Relaxed structures: Si3N4

The amount of O in Si3N4 was varied, by putting it in place of one N atom in cells of 56, 28 and 14 atoms. In each cell the atoms and the lattice relaxed.

O substituting for N in Si3N4 (I-43d), 3.12% O, relaxed in PBEsol (VASP):
{"group": "R3", "cell": {"a": 9.145, "c": 22.374}, "sites": [["N", "3a", 0, 0, 0.0135], ["N", "3a", 0, 0, 0.1401], ["N", "3a", 0, 0, 0.2654], ["N", "3a", 0, 0, 0.3909], ["N", "3a", 0, 0, 0.5161], ["N", "3a", 0, 0, 0.6415], ["N", "3a", 0, 0, 0.7673], ["N", "9b", 0.0204, 0.5408, 0.2451], ["N", "9b", 0.0206, 0.4798, 0.8697], ["N", "9b", 0.0206, 0.5416, 0.9948], ["N", "9b", 0.0207, 0.5411, 0.4945], ["N", "9b", 0.0207, 0.4793, 0.3699], ["N", "9b", 0.0208, 0.4787, 0.6198], ["N", "9b", 0.0208, 0.5411, 0.7446], ["N", "9b", 0.0211, 0.4802, 0.1199], ["O", "3a", 0, 0, 0.891], ["Si", "9b", 0.0404, 0.2082, 0.7707], ["Si", "9b", 0.0411, 0.8333, 0.3957], ["Si", "9b", 0.0411, 0.208, 0.5208], ["Si", "9b", 0.0412, 0.8335, 0.6463], ["Si", "9b", 0.0412, 0.2082, 0.0209], ["Si", "9b", 0.0421, 0.8341, 0.1455], ["Si", "9b", 0.0426, 0.2083, 0.2708], ["Si", "9b", 0.0437, 0.8264, 0.8959]]}

O substituting for N in Si3N4 (I-43d), 6.25% O, relaxed in PBEsol (VASP):
{"group": "R3", "cell": {"a": 9.165, "c": 11.19}, "sites": [["N", "3a", 0, 0, 0.2167], ["N", "3a", 0, 0, 0.471], ["N", "3a", 0, 0, 0.9649], ["N", "9b", 0.0207, 0.4788, 0.5117], ["N", "9b", 0.021, 0.5419, 0.7606], ["N", "9b", 0.0215, 0.4796, 0.0104], ["N", "9b", 0.0217, 0.5423, 0.2607], ["O", "3a", 0, 0, 0.7162], ["Si", "9b", 0.0408, 0.8328, 0.4583], ["Si", "9b", 0.0411, 0.8332, 0.9586], ["Si", "9b", 0.0416, 0.2071, 0.208], ["Si", "9b", 0.0428, 0.2165, 0.7088]]}

O substituting for N in Si3N4 (I-43d), 12.5% O, relaxed in PBEsol (VASP):
{"group": "R3", "cell": {"a": 9.197, "c": 5.6}, "sites": [["N", "3a", 0, 0, 0.564], ["N", "9b", 0.0212, 0.5414, 0.4771], ["N", "9b", 0.0219, 0.4797, 0.9784], ["O", "3a", 0, 0, 0.0728], ["Si", "9b", 0.0401, 0.2076, 0.5829], ["Si", "9b", 0.0424, 0.8277, 0.0826]]}
